Crystal record: TlMnNiF6 (Imma)

The starting structure is that of TlNiCrF6 (Imma), with Cr replaced by Mn.

Method
VASP relaxed the atoms and the lattice in PBE+U, with PBE PAW potentials (F, Mn_pv, Ni_pv, Tl_d), a 520 eV cutoff, Gaussian smearing of 0.05 eV, U = 3.9 eV on Mn d, U = 6.2 eV on Ni d and 4×4×4 k-points along the computed cell's own vectors. r2SCAN was run once at that geometry, with no U, from the same starting spins. The spins are collinear and spin–orbit coupling is left out, so no moment has an orbital part. An atom's moment is the part within a sphere round it, so the atoms' moments needn't add up to the cell's. In a test, such moments on V to Ni lay typically 0.2 to 0.4 μB from measured ordered moments. In a test, a search of spin orders like the one below ended with antiparallel spins for three in four known antiferromagnets, and with parallel ones for seven in eight ferromagnets.

Computing times, on virtual CPUs of a shared server
Method | k-points | Work | Runs | Total CPU time
PBE+U (VASP) | 4×4×4 | 1 cell of 18 atoms, relaxed | 14 | 14 h
r2SCAN (VASP) | 4×4×4 | 1 cell of 18 atoms, fixed geometry | 1 | 2.5 h
A total includes any relaxation, mostly from another method's geometry, and further runs for band edges, spin states, other properties or references, whose cells and meshes can differ.

The PBE+U formation energy is against the pure elements, each relaxed by the same method but with no U on Mn or Ni. It includes the fitted corrections of Wang et al. (2021) that the Materials Project uses: −0.462 eV for each F, −1.668 eV for each Mn and −2.541 eV for each Ni. In a test on known compounds, such values lay typically 0.05 eV per atom from measured enthalpies, and over 0.18 in one case of ten. It doesn't show whether the crystal is stable against other compounds.

Structure
The crystal is orthorhombic (Imma). Its 18-atom cell in POSCAR format:
TlMnNiF6
1.0
-3.6068 3.8742 5.063
3.6068 -3.8742 5.063
3.6068 3.8742 -5.063
F Mn Ni Tl
12 2 2 2
Direct
0.8309 0.0809 0.75
0.4175 0.6675 0.75
0.8217 0.6883 0.7531
0.4352 0.0687 0.7469
0.8217 0.0687 0.1334
0.4352 0.6883 0.3666
0.1691 0.9191 0.25
0.5825 0.3325 0.25
0.1783 0.3117 0.2469
0.5648 0.9313 0.2531
0.1783 0.9313 0.8666
0.5648 0.3117 0.6334
0.5 0 0.5
0 0 0
0.5 0 0
0.5 0.5 0.5
0.8608 0.6108 0.25
0.1392 0.3892 0.75

Spin moments in μB, in the same order of atoms:
PBE+U: 0.00 0.04 0.02 0.01 0.02 0.01 0.00 0.04 0.02 0.01 0.02 0.01 3.84 −3.79 1.84 1.84 0.00 0.00
r2SCAN: 0.00 0.07 0.02 0.04 0.02 0.04 0.00 0.07 0.02 0.04 0.02 0.04 3.78 −3.71 1.76 1.76 0.00 0.00

Results
Property | Method and value
Net spin moment of the 18-atom cell | PBE+U gives 4.00 μB, r2SCAN gives 4.00 μB
Formation energy | PBE+U gives −2.496 eV/atom
Volume | PBE+U gives 15.72 Å³ per atom

In PBE+U the state given has antiparallel spins that don't cancel, and a gap at the computed k-points. Its spins started with sizes of 5 μB on Mn and 3 μB on Ni. The crystal was first relaxed from a start with parallel spins, and two other patterns of signs were then tried at that geometry. The lower lay 4 meV per atom of Mn or Ni below the first state, so it was relaxed in its turn and is the one given. The first had parallel spins, with a net moment of 12.00 μB for this cell. So small a difference leaves the true order open. The relaxation kept the symmetry of the atoms and their starting spins. Any distortions of under 0.02 Å were then averaged out.